Relaxed structures: C6N6O3

In C6N6O3, every O atom was replaced by S or Se. Each began in the structure of C6N6O3, and the atoms and the lattice relaxed within its symmetry.

C6N6O3 (P21), relaxed in rVV10:
{"group": "P2_1", "cell": {"a": 5.79, "b": 7.563, "c": 9.149, "beta": 108.41}, "sites": [["C", "2a", 0.0222, 0.802, 0.8903], ["C", "2a", 0.0794, 0.512, 0.4282], ["C", "2a", 0.1445, 0.0031, 0.6993], ["C", "2a", 0.1813, 0.911, 0.8415], ["C", "2a", 0.3315, 0.9204, 0.3451], ["C", "2a", 0.4273, 0.4848, 0.5851], ["N", "2a", 0.1058, 0.2082, 0.0698], ["N", "2a", 0.1368, 0.8625, 0.2933], ["N", "2a", 0.2781, 0.4204, 0.4465], ["N", "2a", 0.3309, 0.6087, 0.6501], ["N", "2a", 0.3435, 0.0849, 0.6947], ["N", "2a", 0.4115, 0.9381, 0.9319], ["O", "2a", 0.0952, 0.6273, 0.5451], ["O", "2a", 0.4621, 0.3996, 0.9406], ["O", "2a", 0.4782, 0.5569, 0.1737]]}

C6N6S3 (P21), relaxed in rVV10:
{"group": "P2_1", "cell": {"a": 5.091, "b": 9.77, "c": 9.767, "beta": 100.5}, "sites": [["C", "2a", 0.0373, 0.6237, 0.3599], ["C", "2a", 0.1578, 0.0454, 0.5858], ["C", "2a", 0.2691, 0.1745, 0.1607], ["C", "2a", 0.402, 0.9895, 0.4335], ["C", "2a", 0.4579, 0.0679, 0.1886], ["C", "2a", 0.4766, 0.4849, 0.6899], ["N", "2a", 0.1165, 0.2641, 0.1337], ["N", "2a", 0.1957, 0.6879, 0.3158], ["N", "2a", 0.2169, 0.0763, 0.4578], ["N", "2a", 0.2821, 0.9425, 0.6609], ["N", "2a", 0.2849, 0.3925, 0.6934], ["N", "2a", 0.3906, 0.5343, 0.9104], ["S", "2a", 0.1815, 0.3984, 0.8419], ["S", "2a", 0.3875, 0.6036, 0.0653], ["S", "2a", 0.4931, 0.8744, 0.571]]}

C6N6S3 (P21), relaxed in r2SCAN+D3(BJ):
{"group": "P2_1", "cell": {"a": 5.083, "b": 9.975, "c": 9.768, "beta": 99.13}, "sites": [["C", "2a", 0.0386, 0.6271, 0.3649], ["C", "2a", 0.159, 0.0493, 0.5832], ["C", "2a", 0.2853, 0.1691, 0.164], ["C", "2a", 0.4071, 0.9904, 0.4339], ["C", "2a", 0.4684, 0.484, 0.6892], ["C", "2a", 0.4716, 0.065, 0.1909], ["N", "2a", 0.1332, 0.2557, 0.1398], ["N", "2a", 0.1996, 0.6902, 0.3237], ["N", "2a", 0.2233, 0.0765, 0.4563], ["N", "2a", 0.278, 0.9501, 0.6589], ["N", "2a", 0.2803, 0.3933, 0.6943], ["N", "2a", 0.3761, 0.5309, 0.9078], ["S", "2a", 0.1745, 0.3997, 0.8412], ["S", "2a", 0.3702, 0.5969, 0.0613], ["S", "2a", 0.4893, 0.8815, 0.5715]]}

C6N6Se3 (P21/m), relaxed in rVV10:
{"group": "P2_1/m", "cell": {"a": 7.586, "b": 6.247, "c": 10.359, "beta": 100.68}, "sites": [["C", "2e", 0.045, 0.25, 0.7779], ["C", "2e", 0.0638, 0.25, 0.3366], ["C", "2e", 0.1052, 0.75, 0.7515], ["C", "2e", 0.2329, 0.25, 0.7815], ["C", "2e", 0.2405, 0.25, 0.5319], ["C", "2e", 0.3177, 0.25, 0.6699], ["N", "2e", 0.0728, 0.25, 0.4695], ["N", "2e", 0.1089, 0.75, 0.2234], ["N", "2e", 0.2136, 0.25, 0.2849], ["N", "2e", 0.2402, 0.75, 0.8267], ["N", "2e", 0.3452, 0.25, 0.8986], ["N", "2e", 0.4986, 0.25, 0.6951], ["Se", "2e", 0.266, 0.25, 0.0943], ["Se", "2e", 0.4124, 0.25, 0.4182], ["Se", "2e", 0.4219, 0.75, 0.1295]]}
